Relaxed structures: Pb2GaNbO6

In Pb2GaNbO6, a fraction x of the Nb atoms was replaced by V. Every composition used one cell of 20 atoms with 2 of these sites, and the atoms and the lattice relaxed.

Pb2GaVO6 (P4/mmm), relaxed in PBEsol (Quantum ESPRESSO):
{"group": "P4/mmm", "cell": {"a": 3.861, "c": 7.787}, "sites": [["Ga", "1d", 0.5, 0.5, 0.5], ["O", "2e", 0, 0.5, 0.5], ["O", "2f", 0, 0.5, 0], ["O", "2h", 0.5, 0.5, 0.2352], ["Pb", "2g", 0, 0, 0.2674], ["V", "1c", 0.5, 0.5, 0]]}
